K2Pd3CrO6 (R-3m)

The starting structure is that of KPd2O3 (R-3m), with the Pd on one of its sites replaced by Cr.

Method
VASP relaxed the atoms and the lattice in PBE+U, with PBE PAW potentials (O, K_sv, Cr_pv, Pd), a 520 eV cutoff, Gaussian smearing of 0.05 eV, U = 3.7 eV on Cr d and 5×5×5 k-points along the computed cell's own vectors. r2SCAN was run once at that geometry, with no U, from the same starting spins. Its potential for Cr has the 3p shell in the core. The spins are collinear and spin–orbit coupling is left out, so no moment has an orbital part. An atom's moment is the part within a sphere round it, so the atoms' moments needn't add up to the cell's. In a test, such moments on V to Ni lay typically 0.2 to 0.4 μB from measured ordered moments. In a test, a search of spin orders like the one below ended with antiparallel spins for three in four known antiferromagnets, and with parallel ones for seven in eight ferromagnets.

Computing times, on virtual CPUs of a shared Intel Xeon server
Method | k-points | Work | Runs | Total CPU time
PBE+U (VASP) | 5×5×5 | 1 cell of 12 atoms, relaxed | 7 | 5.3 h
r2SCAN (VASP) | 5×5×5 | 1 cell of 12 atoms, fixed geometry | 1 | 23 min
A total includes any relaxation, mostly from another method's geometry, and further runs for band edges, spin states, other properties or references, whose cells and meshes can differ.

In a metal, r2SCAN tends to overstate moments. The PBE+U formation energy is against the pure elements, each relaxed by the same method but with no U on Cr. It includes the fitted corrections of Wang et al. (2021) that the Materials Project uses: −0.687 eV for each O and −1.999 eV for each Cr. In a test on known compounds, such values lay typically 0.05 eV per atom from measured enthalpies, and over 0.18 in one case of ten. It doesn't show whether the crystal is stable against other compounds.

Structure
The crystal is trigonal (R-3m). Its 12-atom cell in fractional coordinates:
a, b, c = 7.222, 7.222, 7.222 Å; α, β, γ = 49.54°, 49.54°, 49.54°
O 0.3864 0.8897 0.8897
O 0.8897 0.8897 0.3864
O 0.8897 0.3864 0.8897
O 0.6136 0.1103 0.1103
O 0.1103 0.1103 0.6136
O 0.1103 0.6136 0.1103
K 0.8289 0.8289 0.8289
K 0.1711 0.1711 0.1711
Cr 0 0 0
Pd 0.5 0 0.5
Pd 0 0.5 0.5
Pd 0.5 0.5 0

Spin moments in μB, in the same order of atoms:
PBE+U: −0.04 −0.04 −0.04 −0.04 −0.04 −0.04 0.00 0.00 2.93 −0.25 −0.25 −0.25
r2SCAN: −0.03 −0.03 −0.03 −0.03 −0.03 −0.03 0.00 0.00 2.77 −0.22 −0.22 −0.22

Results
Net spin moment of the 12-atom cell: PBE+U gives 2.00 μB, r2SCAN gives 2.00 μB
Formation energy: PBE+U gives −1.495 eV/atom
Volume: PBE+U gives 16.71 Å³ per atom

In PBE+U the state given has parallel spins, and no gap or one of under 0.1 eV. Its spins started with sizes of 4 μB on Cr. The crystal was first relaxed from a start with parallel spins, and two other patterns of signs were then tried at that geometry. The first state is the one given. The nearest other had antiparallel spins that cancel, and lay 36 meV per atom of Cr above it. An order that wasn't tried may lie lower. The relaxation kept the symmetry of the atoms and their starting spins. Any distortions of under 0.02 Å were then averaged out.